Relaxed structures: MoP

In MoP, every Mo atom was replaced by Nb, Ta or W. Each began in the structure of MoP, and the atoms and the lattice relaxed within its symmetry.

NbP (P-6m2), relaxed in LDA (VASP):
{"group": "P-6m2", "cell": {"a": 3.288, "c": 3.319}, "sites": [["Nb", "1e", "2/3", "1/3", 0], ["P", "1b", 0, 0, 0.5]]}

TaP (P-6m2), relaxed in LDA (VASP):
{"group": "P-6m2", "cell": {"a": 3.27, "c": 3.305}, "sites": [["P", "1b", 0, 0, 0.5], ["Ta", "1e", "2/3", "1/3", 0]]}
